Relaxed structures: Co4Ni

Biaxial strain was applied to Co4Ni in the (100) plane. Positive strain is tensile. Indices refer to the conventional cell of the ordered crystal (Immm). On the cubic axes of the simpler crystal in which Co and Ni aren't told apart, (100) is of the type {110}. The atoms and the rest of the lattice relaxed, so that the only stress is the imposed one.

Co4Ni (Immm), -1.2% biaxial strain in the (100) plane, spin-polarized, relaxed in r2SCAN:
{"group": "Immm", "cell": {"a": 2.49, "b": 3.464, "c": 12.241}, "sites": [["Co", "4i", 0, 0, 0.1997], ["Co", "4i", 0, 0, 0.3987], ["Ni", "2a", 0, 0, 0]]}

Co4Ni (Immm), -1.2% biaxial strain in the (100) plane, spin-polarized, relaxed in PBEsol:
{"group": "Immm", "cell": {"a": 2.464, "b": 3.444, "c": 12.075}, "sites": [["Co", "4i", 0, 0, 0.1998], ["Co", "4i", 0, 0, 0.3987], ["Ni", "2a", 0, 0, 0]]}

Co4Ni (Immm), -1.2% biaxial strain in the (100) plane, spin-polarized, relaxed in HSE06:
{"group": "Immm", "cell": {"a": 2.621, "b": 3.497, "c": 12.945}, "sites": [["Co", "4i", 0, 0, 0.2002], ["Co", "4i", 0, 0, 0.4009], ["Ni", "2a", 0, 0, 0]]}

Co4Ni (Immm), +1.2% biaxial strain in the (100) plane, spin-polarized, relaxed in r2SCAN:
{"group": "Immm", "cell": {"a": 2.451, "b": 3.548, "c": 12.538}, "sites": [["Co", "4i", 0, 0, 0.1997], ["Co", "4i", 0, 0, 0.3989], ["Ni", "2a", 0, 0, 0]]}

Co4Ni (Immm), +1.2% biaxial strain in the (100) plane, spin-polarized, relaxed in PBEsol:
{"group": "Immm", "cell": {"a": 2.424, "b": 3.528, "c": 12.368}, "sites": [["Co", "4i", 0, 0, 0.1997], ["Co", "4i", 0, 0, 0.3986], ["Ni", "2a", 0, 0, 0]]}

Co4Ni (Immm), +1.2% biaxial strain in the (100) plane, spin-polarized, relaxed in HSE06:
{"group": "Immm", "cell": {"a": 2.52, "b": 3.582, "c": 13.26}, "sites": [["Co", "4i", 0, 0, 0.2001], ["Co", "4i", 0, 0, 0.4009], ["Ni", "2a", 0, 0, 0]]}

Co4Ni (Immm), +2.4% biaxial strain in the (100) plane, spin-polarized, relaxed in r2SCAN:
{"group": "Immm", "cell": {"a": 2.435, "b": 3.59, "c": 12.687}, "sites": [["Co", "4i", 0, 0, 0.1998], ["Co", "4i", 0, 0, 0.3989], ["Ni", "2a", 0, 0, 0]]}

Co4Ni (Immm), +2.4% biaxial strain in the (100) plane, spin-polarized, relaxed in PBEsol:
{"group": "Immm", "cell": {"a": 2.407, "b": 3.569, "c": 12.515}, "sites": [["Co", "4i", 0, 0, 0.1997], ["Co", "4i", 0, 0, 0.3986], ["Ni", "2a", 0, 0, 0]]}

Co4Ni (Immm), +2.4% biaxial strain in the (100) plane, spin-polarized, relaxed in HSE06:
{"group": "Immm", "cell": {"a": 2.503, "b": 3.624, "c": 13.417}, "sites": [["Co", "4i", 0, 0, 0.2], ["Co", "4i", 0, 0, 0.4007], ["Ni", "2a", 0, 0, 0]]}

Co4Ni (Immm), +2.4% biaxial strain in the (100) plane, other dimensions held, spin-polarized, relaxed in r2SCAN:
{"group": "Immm", "cell": {"a": 2.469, "b": 3.59, "c": 12.687}, "sites": [["Co", "4i", 0, 0, 0.1998], ["Co", "4i", 0, 0, 0.3988], ["Ni", "2a", 0, 0, 0]]}

Co4Ni (Immm), +2.4% biaxial strain in the (100) plane, other dimensions held, spin-polarized, relaxed in PBEsol:
{"group": "Immm", "cell": {"a": 2.443, "b": 3.569, "c": 12.515}, "sites": [["Co", "4i", 0, 0, 0.1997], ["Co", "4i", 0, 0, 0.3985], ["Ni", "2a", 0, 0, 0]]}

Co4Ni (Immm), +2.4% biaxial strain in the (100) plane, other dimensions held, spin-polarized, relaxed in HSE06:
{"group": "Immm", "cell": {"a": 2.535, "b": 3.624, "c": 13.417}, "sites": [["Co", "4i", 0, 0, 0.2], ["Co", "4i", 0, 0, 0.4007], ["Ni", "2a", 0, 0, 0]]}
